Relaxed structures: TiV2C2

In TiV2C2, every Ti atom was replaced by Zr or Hf. Each began in the structure of TiV2C2, and the atoms and the lattice relaxed within its symmetry.

TiV2C2 (Immm), relaxed in PBEsol (VASP):
{"group": "Immm", "cell": {"a": 2.978, "b": 3.993, "c": 9.122}, "sites": [["C", "4j", 0, 0.5, 0.3348], ["Ti", "2a", 0, 0, 0], ["V", "4i", 0, 0, 0.3114]]}

TiV2C2 (Immm), relaxed in MS-B86bl (VASP):
{"group": "Immm", "cell": {"a": 3.003, "b": 4.02, "c": 9.231}, "sites": [["C", "4j", 0, 0.5, 0.3351], ["Ti", "2a", 0, 0, 0], ["V", "4i", 0, 0, 0.3114]]}

TiV2C2 (Immm), relaxed in WC (SIESTA):
{"group": "Immm", "cell": {"a": 2.988, "b": 4.009, "c": 9.13}, "sites": [["C", "4j", 0, 0.5, 0.3349], ["Ti", "2a", 0, 0, 0], ["V", "4i", 0, 0, 0.3121]]}

ZrV2C2 (Immm), relaxed in PBEsol (VASP):
{"group": "Immm", "cell": {"a": 3.091, "b": 3.982, "c": 9.803}, "sites": [["C", "4j", 0, 0.5, 0.3289], ["V", "4i", 0, 0, 0.3041], ["Zr", "2a", 0, 0, 0]]}

ZrV2C2 (Immm), relaxed in MS-B86bl (VASP):
{"group": "Immm", "cell": {"a": 3.116, "b": 4.01, "c": 9.872}, "sites": [["C", "4j", 0, 0.5, 0.3291], ["V", "4i", 0, 0, 0.3054], ["Zr", "2a", 0, 0, 0]]}

ZrV2C2 (Immm), relaxed in WC (SIESTA):
{"group": "Immm", "cell": {"a": 3.101, "b": 3.997, "c": 9.818}, "sites": [["C", "4j", 0, 0.5, 0.3291], ["V", "4i", 0, 0, 0.3047], ["Zr", "2a", 0, 0, 0]]}

HfV2C2 (Immm), relaxed in PBEsol (VASP):
{"group": "Immm", "cell": {"a": 3.072, "b": 3.979, "c": 9.659}, "sites": [["C", "4j", 0, 0.5, 0.3305], ["Hf", "2a", 0, 0, 0], ["V", "4i", 0, 0, 0.3062]]}

HfV2C2 (Immm), relaxed in MS-B86bl (VASP):
{"group": "Immm", "cell": {"a": 3.091, "b": 4.005, "c": 9.734}, "sites": [["C", "4j", 0, 0.5, 0.3312], ["Hf", "2a", 0, 0, 0], ["V", "4i", 0, 0, 0.3067]]}

HfV2C2 (Immm), relaxed in WC (SIESTA):
{"group": "Immm", "cell": {"a": 3.083, "b": 3.995, "c": 9.684}, "sites": [["C", "4j", 0, 0.5, 0.3306], ["Hf", "2a", 0, 0, 0], ["V", "4i", 0, 0, 0.3066]]}

HfV2C2 (Immm), held on the lattice of TiV2C2, relaxed in r2SCAN (VASP):
{"group": "Immm", "cell": {"a": 3.0, "b": 4.01, "c": 9.213}, "sites": [["C", "4j", 0, 0.5, 0.3269], ["Hf", "2a", 0, 0, 0], ["V", "4i", 0, 0, 0.314]]}

HfV2C2 (Immm), held on the lattice of TiV2C2, relaxed in PBEsol (VASP):
{"group": "Immm", "cell": {"a": 2.978, "b": 3.994, "c": 9.12}, "sites": [["C", "4j", 0, 0.5, 0.3262], ["Hf", "2a", 0, 0, 0], ["V", "4i", 0, 0, 0.3149]]}

HfV2C2 (Immm), held on the lattice of TiV2C2, relaxed in MS-B86bl (VASP):
{"group": "Immm", "cell": {"a": 3.003, "b": 4.02, "c": 9.231}, "sites": [["C", "4j", 0, 0.5, 0.3275], ["Hf", "2a", 0, 0, 0], ["V", "4i", 0, 0, 0.3143]]}

HfV2C2 (Immm), held on the lattice of TiV2C2, relaxed in WC (SIESTA):
{"group": "Immm", "cell": {"a": 2.988, "b": 4.009, "c": 9.128}, "sites": [["C", "4j", 0, 0.5, 0.326], ["Hf", "2a", 0, 0, 0], ["V", "4i", 0, 0, 0.3155]]}
